Relaxed structures: Nb

In pure Nb, one Nb atom in 32 was replaced by Fe, Ru or Pd. All runs used one cell of 32 atoms, in which the atoms and the lattice relaxed.

Nb (Im-3m), relaxed in optPBE-vdW (VASP):
{"group": "Im-3m", "cell": {"a": 3.313}, "sites": [["Nb", "2a", 0, 0, 0]]}

Fe substituting for Nb in Nb (Im-3m), 1 in 32, relaxed in r2SCAN (our DFT code):
{"group": "Fm-3m", "cell": {"a": 13.155}, "sites": [["Fe", "4a", 0, 0, 0], ["Nb", "4b", 0, 0, 0.5], ["Nb", "8c", 0.25, 0.25, 0.25], ["Nb", "24d", 0, 0.25, 0.25], ["Nb", "24e", 0, 0, 0.2513], ["Nb", "32f", 0.1208, 0.1208, 0.1208], ["Nb", "32f", 0.1265, 0.1265, 0.3735]]}

Fe substituting for Nb in Nb (Im-3m), 1 in 32, relaxed in PBEsol (our DFT code):
{"group": "Fm-3m", "cell": {"a": 13.027}, "sites": [["Fe", "4a", 0, 0, 0], ["Nb", "4b", 0, 0, 0.5], ["Nb", "8c", 0.25, 0.25, 0.25], ["Nb", "24d", 0, 0.25, 0.25], ["Nb", "24e", 0, 0, 0.2501], ["Nb", "32f", 0.1215, 0.1215, 0.1215], ["Nb", "32f", 0.1261, 0.1261, 0.3739]]}

Fe substituting for Nb in Nb (Im-3m), 1 in 32, relaxed in optPBE-vdW (VASP):
{"group": "Fm-3m", "cell": {"a": 13.191}, "sites": [["Fe", "4a", 0, 0, 0], ["Nb", "4b", 0, 0, 0.5], ["Nb", "8c", 0.25, 0.25, 0.25], ["Nb", "24d", 0, 0.25, 0.25], ["Nb", "24e", 0, 0, 0.2505], ["Nb", "32f", 0.1214, 0.1214, 0.1214], ["Nb", "32f", 0.1262, 0.1262, 0.3738]]}

Ru substituting for Nb in Nb (Im-3m), 1 in 32, relaxed in r2SCAN (our DFT code):
{"group": "Fm-3m", "cell": {"a": 13.178}, "sites": [["Nb", "4b", 0, 0, 0.5], ["Nb", "8c", 0.25, 0.25, 0.25], ["Nb", "24d", 0, 0.25, 0.25], ["Nb", "24e", 0, 0, 0.2516], ["Nb", "32f", 0.1224, 0.1224, 0.1224], ["Nb", "32f", 0.126, 0.126, 0.374], ["Ru", "4a", 0, 0, 0]]}

Ru substituting for Nb in Nb (Im-3m), 1 in 32, relaxed in PBEsol (our DFT code):
{"group": "Fm-3m", "cell": {"a": 13.05}, "sites": [["Nb", "4b", 0, 0, 0.5], ["Nb", "8c", 0.25, 0.25, 0.25], ["Nb", "24d", 0, 0.25, 0.25], ["Nb", "24e", 0, 0, 0.2505], ["Nb", "32f", 0.1228, 0.1228, 0.1228], ["Nb", "32f", 0.1257, 0.1257, 0.3743], ["Ru", "4a", 0, 0, 0]]}

Ru substituting for Nb in Nb (Im-3m), 1 in 32, relaxed in optPBE-vdW (VASP):
{"group": "Fm-3m", "cell": {"a": 13.213}, "sites": [["Nb", "4b", 0, 0, 0.5], ["Nb", "8c", 0.25, 0.25, 0.25], ["Nb", "24d", 0, 0.25, 0.25], ["Nb", "24e", 0, 0, 0.2509], ["Nb", "32f", 0.1228, 0.1228, 0.1228], ["Nb", "32f", 0.1258, 0.1258, 0.3742], ["Ru", "4a", 0, 0, 0]]}

Pd substituting for Nb in Nb (Im-3m), 1 in 32, relaxed in r2SCAN (our DFT code):
{"group": "Fm-3m", "cell": {"a": 13.187}, "sites": [["Nb", "4b", 0, 0, 0.5], ["Nb", "8c", 0.25, 0.25, 0.25], ["Nb", "24d", 0, 0.25, 0.25], ["Nb", "24e", 0, 0, 0.2505], ["Nb", "32f", 0.1252, 0.1252, 0.1252], ["Nb", "32f", 0.1255, 0.1255, 0.3745], ["Pd", "4a", 0, 0, 0]]}

Pd substituting for Nb in Nb (Im-3m), 1 in 32, relaxed in PBEsol (our DFT code):
{"group": "Fm-3m", "cell": {"a": 13.06}, "sites": [["Nb", "4b", 0, 0, 0.5], ["Nb", "8c", 0.25, 0.25, 0.25], ["Nb", "24d", 0, 0.25, 0.25], ["Nb", "24e", 0, 0, 0.2493], ["Nb", "32f", 0.1252, 0.1252, 0.1252], ["Nb", "32f", 0.1254, 0.1254, 0.3746], ["Pd", "4a", 0, 0, 0]]}

Pd substituting for Nb in Nb (Im-3m), 1 in 32, relaxed in optPBE-vdW (VASP):
{"group": "Fm-3m", "cell": {"a": 13.225}, "sites": [["Nb", "4b", 0, 0, 0.5], ["Nb", "8c", 0.25, 0.25, 0.25], ["Nb", "24d", 0, 0.25, 0.25], ["Nb", "24e", 0, 0, 0.2497], ["Nb", "32f", 0.1254, 0.1254, 0.3746], ["Nb", "32f", 0.1254, 0.1254, 0.1254], ["Pd", "4a", 0, 0, 0]]}
